Relaxed structures: Sb

In pure Sb, every Sb atom was replaced by Ge, As or Bi. Each began in the structure of Sb, and the atoms and the lattice relaxed within its symmetry.

Bi (Pm-3m), unstable to distortion according to a learned potential, relaxed in PBE (Quantum ESPRESSO):
{"group": "Pm-3m", "cell": {"a": 3.267}, "sites": [["Bi", "1a", 0, 0, 0]]}
